Relaxed structures: Zn5S3SeTe

Biaxial strain was applied to Zn5S3SeTe in the (001) plane. Positive strain is tensile. Indices refer to the conventional cell of the ordered crystal (Imm2). On the tetragonal axes of the simpler crystal in which S and Se aren't told apart, (001) is of the type {001}. The atoms and the rest of the lattice relaxed, so that the only stress is the imposed one.

Zn5S3SeTe (Imm2), relaxed in LAK (VASP):
{"group": "Imm2", "cell": {"a": 4.02, "b": 4.022, "c": 28.173}, "sites": [["S", "2a", 0, 0, 0.0404], ["S", "2a", 0, 0, 0.4484], ["S", "2a", 0, 0, 0.8562], ["Se", "2a", 0, 0, 0.2584], ["Te", "2a", 0, 0, 0.6467], ["Zn", "2b", 0, 0.5, 0.0867], ["Zn", "2b", 0, 0.5, 0.31], ["Zn", "2b", 0, 0.5, 0.4945], ["Zn", "2b", 0, 0.5, 0.7065], ["Zn", "2b", 0, 0.5, 0.9023]]}

Zn5S3SeTe (Imm2), relaxed in WC (SIESTA):
{"group": "Imm2", "cell": {"a": 3.936, "b": 3.938, "c": 27.431}, "sites": [["S", "2a", 0, 0, 0.0399], ["S", "2a", 0, 0, 0.4483], ["S", "2a", 0, 0, 0.8567], ["Se", "2a", 0, 0, 0.2587], ["Te", "2a", 0, 0, 0.6465], ["Zn", "2b", 0, 0.5, 0.0857], ["Zn", "2b", 0, 0.5, 0.311], ["Zn", "2b", 0, 0.5, 0.494], ["Zn", "2b", 0, 0.5, 0.7068], ["Zn", "2b", 0, 0.5, 0.9025]]}

Zn5S3SeTe (Imm2), -0.5% biaxial strain in the (001) plane, relaxed in r2SCAN (VASP):
{"group": "Imm2", "cell": {"a": 3.947, "b": 3.949, "c": 27.882}, "sites": [["S", "2a", 0, 0, 0.0407], ["S", "2a", 0, 0, 0.4484], ["S", "2a", 0, 0, 0.856], ["Se", "2a", 0, 0, 0.2581], ["Te", "2a", 0, 0, 0.6469], ["Zn", "2b", 0, 0.5, 0.0871], ["Zn", "2b", 0, 0.5, 0.3097], ["Zn", "2b", 0, 0.5, 0.4944], ["Zn", "2b", 0, 0.5, 0.7065], ["Zn", "2b", 0, 0.5, 0.9023]]}

Zn5S3SeTe (Imm2), -0.5% biaxial strain in the (001) plane, relaxed in PBEsol (VASP):
{"group": "Imm2", "cell": {"a": 3.923, "b": 3.923, "c": 27.774}, "sites": [["S", "2b", 0, 0.5, 0.0407], ["S", "2b", 0, 0.5, 0.4483], ["S", "2b", 0, 0.5, 0.856], ["Se", "2b", 0, 0.5, 0.2581], ["Te", "2b", 0, 0.5, 0.6469], ["Zn", "2a", 0, 0, 0.0871], ["Zn", "2a", 0, 0, 0.3099], ["Zn", "2a", 0, 0, 0.4944], ["Zn", "2a", 0, 0, 0.7065], ["Zn", "2a", 0, 0, 0.9022]]}

Zn5S3SeTe (Imm2), -0.5% biaxial strain in the (001) plane, relaxed in LAK (VASP):
{"group": "Imm2", "cell": {"a": 4.001, "b": 4.001, "c": 28.326}, "sites": [["S", "2a", 0, 0, 0.0516], ["S", "2a", 0, 0, 0.4596], ["S", "2a", 0, 0, 0.6438], ["Se", "2a", 0, 0, 0.2417], ["Te", "2a", 0, 0, 0.8533], ["Zn", "2b", 0, 0.5, 0.0977], ["Zn", "2b", 0, 0.5, 0.2936], ["Zn", "2b", 0, 0.5, 0.5055], ["Zn", "2b", 0, 0.5, 0.69], ["Zn", "2b", 0, 0.5, 0.9132]]}

Zn5S3SeTe (Imm2), -0.5% biaxial strain in the (001) plane, relaxed in WC (SIESTA):
{"group": "Imm2", "cell": {"a": 3.917, "b": 3.918, "c": 27.62}, "sites": [["S", "2b", 0, 0.5, 0.0401], ["S", "2b", 0, 0.5, 0.4483], ["S", "2b", 0, 0.5, 0.8566], ["Se", "2b", 0, 0.5, 0.2586], ["Te", "2b", 0, 0.5, 0.6465], ["Zn", "2a", 0, 0, 0.0859], ["Zn", "2a", 0, 0, 0.3108], ["Zn", "2a", 0, 0, 0.4941], ["Zn", "2a", 0, 0, 0.7067], ["Zn", "2a", 0, 0, 0.9025]]}

Zn5S3SeTe (Imm2), -1% biaxial strain in the (001) plane, relaxed in r2SCAN (VASP):
{"group": "Imm2", "cell": {"a": 3.928, "b": 3.929, "c": 28.056}, "sites": [["S", "2a", 0, 0, 0.0408], ["S", "2a", 0, 0, 0.4484], ["S", "2a", 0, 0, 0.8559], ["Se", "2a", 0, 0, 0.258], ["Te", "2a", 0, 0, 0.6469], ["Zn", "2b", 0, 0.5, 0.0873], ["Zn", "2b", 0, 0.5, 0.3096], ["Zn", "2b", 0, 0.5, 0.4945], ["Zn", "2b", 0, 0.5, 0.7064], ["Zn", "2b", 0, 0.5, 0.9022]]}

Zn5S3SeTe (Imm2), -1% biaxial strain in the (001) plane, relaxed in PBEsol (VASP):
{"group": "Imm2", "cell": {"a": 3.903, "b": 3.904, "c": 27.941}, "sites": [["S", "2b", 0, 0.5, 0.0408], ["S", "2b", 0, 0.5, 0.4484], ["S", "2b", 0, 0.5, 0.856], ["Se", "2b", 0, 0.5, 0.258], ["Te", "2b", 0, 0.5, 0.6469], ["Zn", "2a", 0, 0, 0.0871], ["Zn", "2a", 0, 0, 0.3098], ["Zn", "2a", 0, 0, 0.4945], ["Zn", "2a", 0, 0, 0.7064], ["Zn", "2a", 0, 0, 0.9022]]}

Zn5S3SeTe (Imm2), -1% biaxial strain in the (001) plane, relaxed in LAK (VASP):
{"group": "Imm2", "cell": {"a": 3.981, "b": 3.981, "c": 28.514}, "sites": [["S", "2b", 0, 0.5, 0.0517], ["S", "2b", 0, 0.5, 0.4594], ["S", "2b", 0, 0.5, 0.644], ["Se", "2b", 0, 0.5, 0.2419], ["Te", "2b", 0, 0.5, 0.8531], ["Zn", "2a", 0, 0, 0.0976], ["Zn", "2a", 0, 0, 0.2936], ["Zn", "2a", 0, 0, 0.5057], ["Zn", "2a", 0, 0, 0.6903], ["Zn", "2a", 0, 0, 0.9127]]}

Zn5S3SeTe (Imm2), -1% biaxial strain in the (001) plane, relaxed in WC (SIESTA):
{"group": "Imm2", "cell": {"a": 3.897, "b": 3.898, "c": 27.813}, "sites": [["S", "2a", 0, 0, 0.0402], ["S", "2a", 0, 0, 0.4483], ["S", "2a", 0, 0, 0.8565], ["Se", "2a", 0, 0, 0.2585], ["Te", "2a", 0, 0, 0.6466], ["Zn", "2b", 0, 0.5, 0.086], ["Zn", "2b", 0, 0.5, 0.3107], ["Zn", "2b", 0, 0.5, 0.4942], ["Zn", "2b", 0, 0.5, 0.7067], ["Zn", "2b", 0, 0.5, 0.9024]]}

Zn5S3SeTe (Imm2), -1.5% biaxial strain in the (001) plane, relaxed in r2SCAN (VASP):
{"group": "Imm2", "cell": {"a": 3.908, "b": 3.909, "c": 28.205}, "sites": [["S", "2a", 0, 0, 0.0409], ["S", "2a", 0, 0, 0.4483], ["S", "2a", 0, 0, 0.8559], ["Se", "2a", 0, 0, 0.258], ["Te", "2a", 0, 0, 0.647], ["Zn", "2b", 0, 0.5, 0.0873], ["Zn", "2b", 0, 0.5, 0.3096], ["Zn", "2b", 0, 0.5, 0.4945], ["Zn", "2b", 0, 0.5, 0.7064], ["Zn", "2b", 0, 0.5, 0.9022]]}

Zn5S3SeTe (Imm2), -1.5% biaxial strain in the (001) plane, relaxed in PBEsol (VASP):
{"group": "Imm2", "cell": {"a": 3.883, "b": 3.884, "c": 28.106}, "sites": [["S", "2b", 0, 0.5, 0.0409], ["S", "2b", 0, 0.5, 0.4484], ["S", "2b", 0, 0.5, 0.8559], ["Se", "2b", 0, 0.5, 0.2579], ["Te", "2b", 0, 0.5, 0.6469], ["Zn", "2a", 0, 0, 0.0872], ["Zn", "2a", 0, 0, 0.3097], ["Zn", "2a", 0, 0, 0.4946], ["Zn", "2a", 0, 0, 0.7064], ["Zn", "2a", 0, 0, 0.9022]]}

Zn5S3SeTe (Imm2), -1.5% biaxial strain in the (001) plane, relaxed in LAK (VASP):
{"group": "Imm2", "cell": {"a": 3.961, "b": 3.961, "c": 28.667}, "sites": [["S", "2a", 0, 0, 0.0517], ["S", "2a", 0, 0, 0.4594], ["S", "2a", 0, 0, 0.644], ["Se", "2a", 0, 0, 0.2419], ["Te", "2a", 0, 0, 0.8531], ["Zn", "2b", 0, 0.5, 0.0977], ["Zn", "2b", 0, 0.5, 0.2936], ["Zn", "2b", 0, 0.5, 0.5057], ["Zn", "2b", 0, 0.5, 0.6903], ["Zn", "2b", 0, 0.5, 0.9126]]}

Zn5S3SeTe (Imm2), -1.5% biaxial strain in the (001) plane, relaxed in WC (SIESTA):
{"group": "Imm2", "cell": {"a": 3.877, "b": 3.879, "c": 27.989}, "sites": [["S", "2b", 0, 0.5, 0.0403], ["S", "2b", 0, 0.5, 0.4483], ["S", "2b", 0, 0.5, 0.8564], ["Se", "2b", 0, 0.5, 0.2584], ["Te", "2b", 0, 0.5, 0.6466], ["Zn", "2a", 0, 0, 0.0861], ["Zn", "2a", 0, 0, 0.3106], ["Zn", "2a", 0, 0, 0.4942], ["Zn", "2a", 0, 0, 0.7066], ["Zn", "2a", 0, 0, 0.9024]]}

Zn5S3SeTe (Imm2), -1.5% biaxial strain in the (001) plane, other dimensions held, relaxed in r2SCAN (VASP):
{"group": "Imm2", "cell": {"a": 3.908, "b": 3.909, "c": 27.725}, "sites": [["S", "2a", 0, 0, 0.0407], ["S", "2a", 0, 0, 0.4484], ["S", "2a", 0, 0, 0.856], ["Se", "2a", 0, 0, 0.2581], ["Te", "2a", 0, 0, 0.6469], ["Zn", "2b", 0, 0.5, 0.087], ["Zn", "2b", 0, 0.5, 0.3097], ["Zn", "2b", 0, 0.5, 0.4944], ["Zn", "2b", 0, 0.5, 0.7065], ["Zn", "2b", 0, 0.5, 0.9023]]}

Zn5S3SeTe (Imm2), -1.5% biaxial strain in the (001) plane, other dimensions held, relaxed in PBEsol (VASP):
{"group": "Imm2", "cell": {"a": 3.883, "b": 3.884, "c": 27.598}, "sites": [["S", "2b", 0, 0.5, 0.0407], ["S", "2b", 0, 0.5, 0.4483], ["S", "2b", 0, 0.5, 0.856], ["Se", "2b", 0, 0.5, 0.2581], ["Te", "2b", 0, 0.5, 0.6468], ["Zn", "2a", 0, 0, 0.087], ["Zn", "2a", 0, 0, 0.3099], ["Zn", "2a", 0, 0, 0.4944], ["Zn", "2a", 0, 0, 0.7065], ["Zn", "2a", 0, 0, 0.9022]]}

Zn5S3SeTe (Imm2), -1.5% biaxial strain in the (001) plane, other dimensions held, relaxed in LAK (VASP):
{"group": "Imm2", "cell": {"a": 3.961, "b": 3.961, "c": 28.17}, "sites": [["S", "2a", 0, 0, 0.0517], ["S", "2a", 0, 0, 0.4596], ["S", "2a", 0, 0, 0.6438], ["Se", "2a", 0, 0, 0.2417], ["Te", "2a", 0, 0, 0.8533], ["Zn", "2b", 0, 0.5, 0.0976], ["Zn", "2b", 0, 0.5, 0.2935], ["Zn", "2b", 0, 0.5, 0.5056], ["Zn", "2b", 0, 0.5, 0.69], ["Zn", "2b", 0, 0.5, 0.9131]]}

Zn5S3SeTe (Imm2), -1.5% biaxial strain in the (001) plane, other dimensions held, relaxed in WC (SIESTA):
{"group": "Imm2", "cell": {"a": 3.877, "b": 3.879, "c": 27.428}, "sites": [["S", "2a", 0, 0, 0.04], ["S", "2a", 0, 0, 0.4483], ["S", "2a", 0, 0, 0.8566], ["Se", "2a", 0, 0, 0.2587], ["Te", "2a", 0, 0, 0.6465], ["Zn", "2b", 0, 0.5, 0.0857], ["Zn", "2b", 0, 0.5, 0.3109], ["Zn", "2b", 0, 0.5, 0.4941], ["Zn", "2b", 0, 0.5, 0.7069], ["Zn", "2b", 0, 0.5, 0.9024]]}
